Relaxed structures: LaTi2Ga4

In LaTi2Ga4, every Ga atom was replaced by Si, Zn or Ge. Each began in the structure of LaTi2Ga4, and the atoms and the lattice relaxed within its symmetry.

LaTi2Ga4 (I4/mmm), relaxed in LDA (VASP):
{"group": "I4/mmm", "cell": {"a": 6.786, "c": 5.32}, "sites": [["Ga", "8h", 0.1943, 0.1943, 0.5], ["La", "2a", 0, 0, 0], ["Ti", "4d", 0, 0.5, 0.25]]}

LaTi2Ga4 (I4/mmm), relaxed in SOGGA (VASP):
{"group": "I4/mmm", "cell": {"a": 6.828, "c": 5.375}, "sites": [["Ga", "8h", 0.1943, 0.1943, 0.5], ["La", "2a", 0, 0, 0], ["Ti", "4d", 0, 0.5, 0.25]]}

LaTi2Si4 (I4/mmm), relaxed in PBEsol (our DFT code):
{"group": "I4/mmm", "cell": {"a": 6.541, "c": 5.462}, "sites": [["La", "2a", 0, 0, 0], ["Si", "8h", 0.1876, 0.1876, 0.5], ["Ti", "4d", 0, 0.5, 0.25]]}

LaTi2Si4 (I4/mmm), relaxed in SOGGA (VASP):
{"group": "I4/mmm", "cell": {"a": 6.525, "c": 5.426}, "sites": [["La", "2a", 0, 0, 0], ["Si", "8h", 0.1879, 0.1879, 0.5], ["Ti", "4d", 0, 0.5, 0.25]]}

LaTi2Zn4 (I4/mmm), relaxed in PBEsol (our DFT code):
{"group": "I4/mmm", "cell": {"a": 7.004, "c": 4.918}, "sites": [["La", "2a", 0, 0, 0], ["Ti", "4d", 0, 0.5, 0.25], ["Zn", "8h", 0.1923, 0.1923, 0.5]]}

LaTi2Zn4 (I4/mmm), relaxed in SOGGA (VASP):
{"group": "I4/mmm", "cell": {"a": 6.983, "c": 4.912}, "sites": [["La", "2a", 0, 0, 0], ["Ti", "4d", 0, 0.5, 0.25], ["Zn", "8h", 0.1921, 0.1921, 0.5]]}

LaTi2Ge4 (I4/mmm), relaxed in PBEsol (our DFT code):
{"group": "I4/mmm", "cell": {"a": 6.742, "c": 5.58}, "sites": [["Ge", "8h", 0.1937, 0.1937, 0.5], ["La", "2a", 0, 0, 0], ["Ti", "4d", 0, 0.5, 0.25]]}

LaTi2Ge4 (I4/mmm), relaxed in LDA (VASP):
{"group": "I4/mmm", "cell": {"a": 6.684, "c": 5.537}, "sites": [["Ge", "8h", 0.1937, 0.1937, 0.5], ["La", "2a", 0, 0, 0], ["Ti", "4d", 0, 0.5, 0.25]]}

LaTi2Ge4 (I4/mmm), relaxed in SOGGA (VASP):
{"group": "I4/mmm", "cell": {"a": 6.718, "c": 5.551}, "sites": [["Ge", "8h", 0.1936, 0.1936, 0.5], ["La", "2a", 0, 0, 0], ["Ti", "4d", 0, 0.5, 0.25]]}

LaTi2Si4 (I4/mmm), held on the lattice of LaTi2Ga4, relaxed in r2SCAN (our DFT code):
{"group": "I4/mmm", "cell": {"a": 6.902, "c": 5.473}, "sites": [["La", "2a", 0, 0, 0], ["Si", "8h", 0.1868, 0.1868, 0.5], ["Ti", "4d", 0, 0.5, 0.25]]}

LaTi2Si4 (I4/mmm), held on the lattice of LaTi2Ga4, relaxed in PBEsol (our DFT code):
{"group": "I4/mmm", "cell": {"a": 6.848, "c": 5.395}, "sites": [["La", "2a", 0, 0, 0], ["Si", "8h", 0.1891, 0.1891, 0.5], ["Ti", "4d", 0, 0.5, 0.25]]}

LaTi2Si4 (I4/mmm), held on the lattice of LaTi2Ga4, relaxed in SOGGA (VASP):
{"group": "I4/mmm", "cell": {"a": 6.828, "c": 5.375}, "sites": [["La", "2a", 0, 0, 0], ["Si", "8h", 0.1891, 0.1891, 0.5], ["Ti", "4d", 0, 0.5, 0.25]]}
